Relaxed structures: FeI2

The amount of Ag in FeI2 was varied, by putting it in place of one Fe atom in cells of 27 and 12 atoms. In each cell the atoms and the lattice relaxed.

Ag substituting for Fe in FeI2 (P-3m1), 11.1% Ag, spin-polarized, relaxed in rev-vdW-DF2 (VASP):
{"group": "R-3m", "cell": {"a": 11.996, "c": 20.09}, "sites": [["Ag", "3a", 0, 0, 0], ["Fe", "6c", 0, 0, 0.3319], ["Fe", "18f", 0, 0.3309, 0], ["I", "18h", 0.0985, 0.5493, 0.7491], ["I", "18h", 0.1108, 0.2215, 0.412], ["I", "18h", 0.111, 0.5555, 0.4146]]}

Ag substituting for Fe in FeI2 (P-3m1), 25% Ag, spin-polarized, relaxed in rev-vdW-DF2 (VASP):
{"group": "C2/m", "cell": {"a": 13.314, "b": 8.081, "c": 9.656, "beta": 133.54}, "sites": [["Ag", "2a", 0, 0, 0], ["Fe", "2b", 0, 0.5, 0], ["Fe", "4f", 0.25, 0.25, 0.5], ["I", "4i", 0.0439, 0.5, 0.3328], ["I", "4i", 0.0537, 0, 0.3488], ["I", "8j", 0.2092, 0.2617, 0.1741]]}
